Relaxed structures: Cu3ZnAl2

One point defect at a time was put into Cu3ZnAl2: Cu vacancy (14-fold site); Zn-on-Cu antisite (14-fold site); Al-on-Zn antisite. The perfect cell has 24 atoms. Its lattice was held, and the atoms relaxed.

Cu3ZnAl2 (Imma), relaxed in PBEsol:
{"group": "Imma", "cell": {"a": 4.161, "b": 5.819, "c": 12.514}, "sites": [["Al", "4e", 0, 0.25, 0.4985], ["Al", "4e", 0, 0.25, 0.8334], ["Cu", "4a", 0, 0, 0], ["Cu", "8h", 0, 0.0033, 0.6662], ["Zn", "4e", 0, 0.25, 0.168]]}

A neutral Cu vacancy (14-fold site) in Cu3ZnAl2 (Imma), 24-atom cell, relaxed in r2SCAN:
23
Lattice="4.1647 5.8411 0 -4.1647 5.8411 0 -2.0824 -2.9205 6.2628" pbc="T T T"
Cu -0.003 0.041 0.033
Cu 0.01 2.92 0.028
Cu 0.01 5.8 0.04
Al -2.068 7.284 0.02
Cu -2.086 2.895 2.044
Cu 2.08 2.981 2.034
Al -4.158 4.368 2.074
Cu -2.096 5.83 2.115
Cu 2.089 5.836 2.07
Zn -0.02 7.312 2.085
Zn 0.014 1.521 2.225
Al -0.014 4.34 2.171
Zn -1.992 1.494 4.165
Cu -4.166 2.919 4.175
Al -2.007 4.286 4.175
Al 2.016 4.345 4.177
Cu -4.137 5.746 4.184
Cu -0.026 5.871 4.179
Zn -2.181 7.395 4.156
Al 0.018 1.51 6.149
Al -0.01 4.351 6.196
Cu -2.086 5.844 6.219
Al -4.176 1.471 6.258

A neutral Cu vacancy (14-fold site) in Cu3ZnAl2 (Imma), 24-atom cell, relaxed in PBEsol:
23
Lattice="4.1611 5.8193 0 -4.1611 5.8193 0 -2.0805 -2.9096 6.2572" pbc="T T T"
Cu -0.002 0.051 0.039
Cu 0.014 2.908 0.042
Cu 0.012 5.769 0.046
Al -2.062 7.255 0.027
Cu -2.086 2.876 2.039
Cu 2.076 2.981 2.026
Al -4.153 4.35 2.067
Cu -2.096 5.806 2.123
Cu 2.085 5.813 2.058
Zn -0.025 7.288 2.079
Zn 0.015 1.519 2.242
Al -0.017 4.322 2.179
Zn -2.186 7.382 4.148
Zn -1.988 1.477 4.161
Cu -4.163 2.909 4.169
Al -1.995 4.252 4.173
Al 2.008 4.337 4.175
Cu -4.119 5.71 4.179
Cu -0.039 5.861 4.173
Al 0.021 1.51 6.123
Al -0.011 4.337 6.188
Cu -2.084 5.824 6.201
Al -4.172 1.467 6.252

A neutral Zn-on-Cu antisite (14-fold site) in Cu3ZnAl2 (Imma), 24-atom cell, relaxed in r2SCAN:
24
Lattice="4.1647 5.8411 0 -4.1647 5.8411 0 -2.0824 -2.9205 6.2628" pbc="T T T"
Al 2.06 4.353 0.043
Al -2.099 7.31 0.014
Al 2.062 7.313 0.033
Cu -0.014 8.767 0.009
Zn -0.015 1.423 2.035
Cu -2.086 2.95 2.095
Cu 2.062 2.925 2.112
Al -4.17 4.387 2.091
Al -0.015 4.41 2.055
Cu -2.087 5.834 2.078
Cu 2.064 5.827 2.086
Zn -0.007 7.313 2.107
Zn 0.037 2.858 4.145
Zn -2.107 1.449 4.168
Cu -4.134 2.952 4.19
Al -2.087 4.414 4.178
Al 2.144 4.406 4.177
Cu 0.041 5.794 4.187
Cu -4.138 5.873 4.185
Zn -1.994 7.269 4.167
Cu 2.056 2.904 6.233
Cu -2.113 0.001 6.257
Al -4.181 1.468 6.256
Cu -2.103 2.94 6.253

A neutral Zn-on-Cu antisite (14-fold site) in Cu3ZnAl2 (Imma), 24-atom cell, relaxed in PBEsol:
24
Lattice="4.1611 5.8193 0 -4.1611 5.8193 0 -2.0805 -2.9096 6.2572" pbc="T T T"
Al 2.076 4.339 0.04
Al -2.085 7.287 0.021
Al 2.078 7.279 0.039
Cu 0.008 8.73 0.015
Zn -0.007 1.419 2.026
Al -0.007 4.393 2.05
Cu -2.079 2.941 2.094
Cu 2.068 2.915 2.115
Al -4.161 4.372 2.09
Cu -2.078 5.809 2.076
Cu 2.07 5.804 2.09
Zn -0.001 7.284 2.116
Zn 0.013 2.842 4.133
Cu -0.002 0.038 4.177
Zn -2.133 1.45 4.159
Cu -4.158 2.947 4.188
Al -2.108 4.399 4.176
Al 2.121 4.388 4.176
Cu 0.019 5.763 4.184
Zn -2.012 7.237 4.161
Cu -2.095 0.007 6.245
Al -4.162 1.461 6.244
Cu -2.086 2.933 6.248
Cu -2.084 8.707 6.224

A neutral Al-on-Zn antisite in Cu3ZnAl2 (Imma), 24-atom cell, relaxed in r2SCAN:
24
Lattice="4.1647 5.8411 0 -4.1647 5.8411 0 -2.0824 -2.9205 6.2628" pbc="T T T"
Cu 0 -0.001 0.007
Al -2.082 7.301 0.014
Al 2.082 7.301 0.016
Cu 0 8.762 0.007
Zn 0.003 1.463 2.095
Cu -2.085 2.939 2.088
Cu 2.084 2.933 2.08
Al -4.165 4.381 2.092
Al 0 4.381 2.081
Cu -2.084 5.828 2.08
Cu 2.085 5.822 2.088
Zn -0.003 7.298 2.095
Cu -0.011 -0.009 4.184
Al -2.082 1.46 4.155
Cu -4.153 2.93 4.184
Cu -0.011 2.934 4.181
Al -2.085 4.4 4.176
Al 2.085 4.362 4.176
Cu 0.011 5.828 4.181
Zn -2.082 7.301 4.167
Cu -2.082 0.005 6.247
Cu -2.082 2.916 6.247
Al -4.173 1.462 6.255
Al 0.009 1.459 6.255

A neutral Al-on-Zn antisite in Cu3ZnAl2 (Imma), 24-atom cell, relaxed in PBEsol:
24
Lattice="4.1611 5.8193 0 -4.1611 5.8193 0 -2.0805 -2.9096 6.2572" pbc="T T T"
Cu 0 -0.001 0.009
Al -2.081 7.274 0.017
Al 2.081 7.274 0.021
Cu 0 8.73 0.009
Zn 0.003 1.459 2.094
Cu -2.084 2.933 2.086
Cu 2.083 2.923 2.079
Al -4.161 4.364 2.091
Al 0 4.364 2.078
Cu -2.083 5.806 2.079
Cu 2.084 5.796 2.086
Zn -0.003 7.269 2.094
Al -2.081 1.455 4.146
Cu -0.012 -0.01 4.18
Cu -4.149 2.92 4.18
Cu -0.012 2.925 4.177
Al 2.083 4.342 4.174
Al -2.083 4.387 4.174
Cu 0.012 5.804 4.177
Zn -2.081 7.274 4.162
Cu -2.081 0.005 6.24
Al -4.171 1.457 6.246
Al 0.01 1.453 6.246
Cu -2.08 2.904 6.24
